Relaxed structures: Tl2Pt2O7

In Tl2Pt2O7, one Tl atom in 8 was replaced by Ga, In or Pb. All runs used one cell of 44 atoms, in which the atoms and the lattice relaxed.

Tl2Pt2O7 (Fd-3m), relaxed in r2SCAN+rVV10:
{"group": "Fd-3m", "origin": 2, "cell": {"a": 10.156}, "sites": [["O", "8b", 0.125, 0.125, 0.625], ["O", "48f", 0.0851, 0.375, 0.375], ["Pt", "16c", 0, 0, 0], ["Tl", "16d", 0, 0, 0.5]]}

Ga substituting for Tl in Tl2Pt2O7 (Fd-3m), 1 in 8, relaxed in r2SCAN:
44
Lattice="5.0574 -0.0332 5.0501 5.0902 -0.0086 -5.0829 -0.0417 10.138 -0.0246" pbc="T T T"
Tl 3.864 3.864 -3.803
O 5.064 0 -2.973
O 7.601 0.357 -2.572
O 5.476 2.533 -2.562
O 2.546 2.552 -2.554
O 4.62 7.591 -2.592
O 5.106 5.113 -2.168
Tl 6.261 8.783 -1.395
Tl 3.798 1.252 -1.292
Pt 6.339 3.805 -1.304
Pt 3.781 6.343 -1.305
Tl 8.891 6.346 -1.265
O 7.622 2.529 -0.452
O 2.429 7.525 -0.416
O 10.09 7.969 -0.055
O 5.011 10.101 -0.059
O 7.955 10.097 -0.082
O 5.089 2.937 -0.013
O 2.935 5.11 0.035
O 7.224 5.06 -0.04
O 5.033 7.191 -0.033
O 2.068 10.124 -0.035
O 0.22 5.232 0.15
O 7.549 7.58 0.331
O 2.534 2.525 0.377
Tl 6.348 1.225 1.22
Ga 1.55 6.123 1.165
Pt 6.307 6.311 1.227
Tl 3.709 8.823 1.216
Pt 8.816 8.833 1.198
Pt 1.252 1.265 1.25
Pt 3.799 3.784 1.253
O 5.051 5.046 2.136
O 2.356 7.378 2.32
O 2.468 4.672 2.448
O 4.652 2.504 2.506
O 7.578 5.44 2.49
O 5.404 7.568 2.483
O 7.546 9.685 2.482
O 4.999 10.096 2.891
Pt 3.778 1.241 3.774
Tl 6.305 3.776 3.776
Pt 6.259 8.823 3.758
O 5.047 2.121 5.037

Ga substituting for Tl in Tl2Pt2O7 (Fd-3m), 1 in 8, relaxed in PBEsol:
44
Lattice="5.0507 -0.0258 5.0457 5.0752 -0.0057 -5.0702 -0.0315 10.121 -0.02" pbc="T T T"
O 5.048 7.981 -5.077
Tl 3.849 3.851 -3.799
O 5.056 -0.002 -2.967
O 5.469 2.532 -2.553
O 4.628 7.564 -2.592
O 2.54 2.548 -2.546
O 5.105 5.111 -2.164
Tl 6.266 8.781 -1.375
Tl 3.792 1.254 -1.286
Tl 1.25 3.809 -1.265
Pt 6.327 3.803 -1.297
Pt 3.78 6.333 -1.297
Tl 8.872 6.336 -1.265
O 7.603 2.528 -0.446
O 2.439 7.52 -0.414
O 5.015 10.088 -0.05
O 7.959 10.084 -0.069
O 5.073 2.941 -0.013
O 2.923 5.109 0.04
O 7.203 5.054 -0.032
O 5.032 7.178 -0.029
O 2.075 10.11 -0.032
O 0.201 5.222 0.147
O 7.55 7.571 0.346
O 2.528 2.527 0.386
Tl 6.333 1.232 1.227
Pt 1.253 1.264 1.249
Ga 1.49 6.149 1.186
Pt 6.303 6.306 1.232
Tl 3.716 8.812 1.222
Pt 8.817 8.821 1.208
Pt 3.789 3.788 1.253
O 5.046 5.045 2.127
O 2.358 7.379 2.329
O 2.512 0.376 2.509
O 4.642 2.511 2.507
O 2.471 4.67 2.455
O 7.571 5.443 2.495
O 5.412 7.564 2.488
O 7.545 9.671 2.485
O 5.005 10.086 2.898
Pt 3.777 1.245 3.771
Pt 6.265 8.815 3.76
O 5.042 2.117 5.033

Ga substituting for Tl in Tl2Pt2O7 (Fd-3m), 1 in 8, relaxed in r2SCAN+rVV10:
44
Lattice="5.0412 -0.0304 5.0353 5.07 -0.0073 -5.0641 -0.0377 10.1053 -0.0231" pbc="T T T"
Tl 3.845 3.847 -3.795
O 5.047 -0.001 -2.957
O 5.452 2.527 -2.552
O 4.617 7.561 -2.586
O 2.537 2.545 -2.546
O 5.096 5.104 -2.168
Tl 6.249 8.761 -1.382
Tl 3.786 1.25 -1.286
Tl 1.247 3.801 -1.267
Pt 6.317 3.795 -1.298
Pt 3.77 6.323 -1.299
Tl 8.86 6.325 -1.261
O 7.593 2.521 -0.442
O 2.425 7.504 -0.409
O 4.999 10.069 -0.056
O 7.929 10.066 -0.077
O 5.069 2.926 -0.013
O 7.204 5.045 -0.038
O 2.916 5.098 0.039
O 5.019 7.174 -0.031
O 10.067 7.937 -0.045
O 2.071 10.093 -0.034
O 0.208 5.214 0.149
O 7.528 7.557 0.329
O 2.525 2.52 0.372
Tl 6.324 1.223 1.221
Pt 1.25 1.262 1.246
Pt 3.785 3.776 1.249
Ga 1.514 6.11 1.185
Pt 6.288 6.293 1.225
Tl 3.7 8.794 1.214
Pt 8.793 8.806 1.199
O 5.034 5.033 2.134
O 2.35 7.359 2.322
O 2.462 4.664 2.443
O 2.505 0.362 2.503
O 4.642 2.5 2.499
O 7.555 5.42 2.486
O 5.386 7.547 2.478
O 7.525 9.661 2.476
O 4.988 10.066 2.88
Pt 6.245 8.797 3.749
Pt 3.768 1.239 3.763
O 5.032 2.12 5.022

In substituting for Tl in Tl2Pt2O7 (Fd-3m), 1 in 8, relaxed in r2SCAN:
{"group": "P2/m", "cell": {"a": 7.19, "b": 7.184, "c": 10.165, "beta": 90.06}, "sites": [["In", "1a", 0, 0, 0], ["O", "2m", 0.2403, 0, 0.8802], ["O", "2m", 0.244, 0, 0.1621], ["O", "2m", 0.2502, 0, 0.5853], ["O", "2n", 0.2496, 0.5, 0.9148], ["O", "2n", 0.2497, 0.5, 0.6256], ["O", "2n", 0.2501, 0.5, 0.334], ["O", "4o", 0.0399, 0.2098, 0.3744], ["O", "4o", 0.0407, 0.2847, 0.1215], ["O", "4o", 0.4597, 0.2095, 0.3744], ["O", "4o", 0.4601, 0.289, 0.1247], ["Pt", "1b", 0, 0.5, 0], ["Pt", "1c", 0, 0, 0.5], ["Pt", "1e", 0.5, 0.5, 0], ["Pt", "1g", 0.5, 0, 0.5], ["Pt", "4o", 0.2494, 0.2493, 0.249], ["Tl", "1d", 0.5, 0, 0], ["Tl", "1f", 0, 0.5, 0.5], ["Tl", "1h", 0.5, 0.5, 0.5], ["Tl", "4o", 0.2493, 0.2488, 0.7511]]}

In substituting for Tl in Tl2Pt2O7 (Fd-3m), 1 in 8, relaxed in PBEsol:
{"group": "P2/m", "cell": {"a": 7.178, "b": 7.174, "c": 10.149, "beta": 90.05}, "sites": [["In", "1a", 0, 0, 0], ["O", "2m", 0.2401, 0, 0.8803], ["O", "2m", 0.2443, 0, 0.1627], ["O", "2m", 0.2502, 0, 0.5849], ["O", "2n", 0.2496, 0.5, 0.9153], ["O", "2n", 0.2497, 0.5, 0.6256], ["O", "2n", 0.2501, 0.5, 0.3337], ["O", "4o", 0.0404, 0.2094, 0.3744], ["O", "4o", 0.0412, 0.2852, 0.1215], ["O", "4o", 0.4593, 0.2091, 0.3744], ["O", "4o", 0.4597, 0.2896, 0.1247], ["Pt", "1b", 0, 0.5, 0], ["Pt", "1c", 0, 0, 0.5], ["Pt", "1e", 0.5, 0.5, 0], ["Pt", "1g", 0.5, 0, 0.5], ["Pt", "4o", 0.2495, 0.2493, 0.249], ["Tl", "1d", 0.5, 0, 0], ["Tl", "1f", 0, 0.5, 0.5], ["Tl", "1h", 0.5, 0.5, 0.5], ["Tl", "4o", 0.2492, 0.2488, 0.7511]]}

In substituting for Tl in Tl2Pt2O7 (Fd-3m), 1 in 8, relaxed in r2SCAN+rVV10:
{"group": "P2/m", "cell": {"a": 7.167, "b": 7.161, "c": 10.133, "beta": 90.07}, "sites": [["In", "1a", 0, 0, 0], ["O", "2m", 0.2405, 0, 0.8801], ["O", "2m", 0.2441, 0, 0.1618], ["O", "2m", 0.2502, 0, 0.5857], ["O", "2n", 0.2496, 0.5, 0.9144], ["O", "2n", 0.2497, 0.5, 0.6256], ["O", "2n", 0.25, 0.5, 0.3345], ["O", "4o", 0.0395, 0.2102, 0.3744], ["O", "4o", 0.0403, 0.2843, 0.1215], ["O", "4o", 0.46, 0.2099, 0.3744], ["O", "4o", 0.4604, 0.2887, 0.1247], ["Pt", "1b", 0, 0.5, 0], ["Pt", "1c", 0, 0, 0.5], ["Pt", "1e", 0.5, 0.5, 0], ["Pt", "1g", 0.5, 0, 0.5], ["Pt", "4o", 0.2493, 0.2493, 0.249], ["Tl", "1d", 0.5, 0, 0], ["Tl", "1f", 0, 0.5, 0.5], ["Tl", "1h", 0.5, 0.5, 0.5], ["Tl", "4o", 0.2494, 0.2488, 0.751]]}

Pb substituting for Tl in Tl2Pt2O7 (Fd-3m), 1 in 8, relaxed in r2SCAN:
{"group": "P2/m", "cell": {"a": 7.229, "b": 7.216, "c": 10.215, "beta": 90.15}, "sites": [["O", "2m", 0.2503, 0, 0.5837], ["O", "2m", 0.2527, 0, 0.1672], ["O", "2m", 0.2576, 0, 0.8708], ["O", "2n", 0.2492, 0.5, 0.3349], ["O", "2n", 0.2502, 0.5, 0.9158], ["O", "2n", 0.2511, 0.5, 0.6242], ["O", "4o", 0.0393, 0.2937, 0.1271], ["O", "4o", 0.0403, 0.2096, 0.3753], ["O", "4o", 0.4582, 0.2917, 0.1254], ["O", "4o", 0.4584, 0.2099, 0.3757], ["Pb", "1a", 0, 0, 0], ["Pt", "1b", 0, 0.5, 0], ["Pt", "1c", 0, 0, 0.5], ["Pt", "1e", 0.5, 0.5, 0], ["Pt", "1g", 0.5, 0, 0.5], ["Pt", "4o", 0.2495, 0.2506, 0.2506], ["Tl", "1d", 0.5, 0, 0], ["Tl", "1f", 0, 0.5, 0.5], ["Tl", "1h", 0.5, 0.5, 0.5], ["Tl", "4o", 0.2532, 0.2505, 0.7485]]}

Pb substituting for Tl in Tl2Pt2O7 (Fd-3m), 1 in 8, relaxed in PBEsol:
{"group": "P2/m", "cell": {"a": 7.218, "b": 7.204, "c": 10.198, "beta": 90.16}, "sites": [["O", "2m", 0.2504, 0, 0.5833], ["O", "2m", 0.2519, 0, 0.1672], ["O", "2m", 0.2555, 0, 0.8717], ["O", "2n", 0.2493, 0.5, 0.3342], ["O", "2n", 0.2502, 0.5, 0.9161], ["O", "2n", 0.2511, 0.5, 0.624], ["O", "4o", 0.0398, 0.2934, 0.1267], ["O", "4o", 0.0407, 0.2091, 0.3752], ["O", "4o", 0.4579, 0.2918, 0.1253], ["O", "4o", 0.4579, 0.2093, 0.3756], ["Pb", "1a", 0, 0, 0], ["Pt", "1b", 0, 0.5, 0], ["Pt", "1c", 0, 0, 0.5], ["Pt", "1e", 0.5, 0.5, 0], ["Pt", "1g", 0.5, 0, 0.5], ["Pt", "4o", 0.2494, 0.2505, 0.2504], ["Tl", "1d", 0.5, 0, 0], ["Tl", "1f", 0, 0.5, 0.5], ["Tl", "1h", 0.5, 0.5, 0.5], ["Tl", "4o", 0.2531, 0.2505, 0.7485]]}

Pb substituting for Tl in Tl2Pt2O7 (Fd-3m), 1 in 8, relaxed in r2SCAN+rVV10:
{"group": "P2/m", "cell": {"a": 7.206, "b": 7.193, "c": 10.182, "beta": 90.15}, "sites": [["O", "2m", 0.2503, 0, 0.5841], ["O", "2m", 0.2526, 0, 0.1668], ["O", "2m", 0.2569, 0, 0.8711], ["O", "2n", 0.2493, 0.5, 0.3352], ["O", "2n", 0.2502, 0.5, 0.9154], ["O", "2n", 0.251, 0.5, 0.6242], ["O", "4o", 0.039, 0.2931, 0.1271], ["O", "4o", 0.0399, 0.2099, 0.3753], ["O", "4o", 0.4586, 0.2912, 0.1254], ["O", "4o", 0.4588, 0.2102, 0.3756], ["Pb", "1a", 0, 0, 0], ["Pt", "1b", 0, 0.5, 0], ["Pt", "1c", 0, 0, 0.5], ["Pt", "1e", 0.5, 0.5, 0], ["Pt", "1g", 0.5, 0, 0.5], ["Pt", "4o", 0.2495, 0.2506, 0.2506], ["Tl", "1d", 0.5, 0, 0], ["Tl", "1f", 0, 0.5, 0.5], ["Tl", "1h", 0.5, 0.5, 0.5], ["Tl", "4o", 0.253, 0.2505, 0.7485]]}
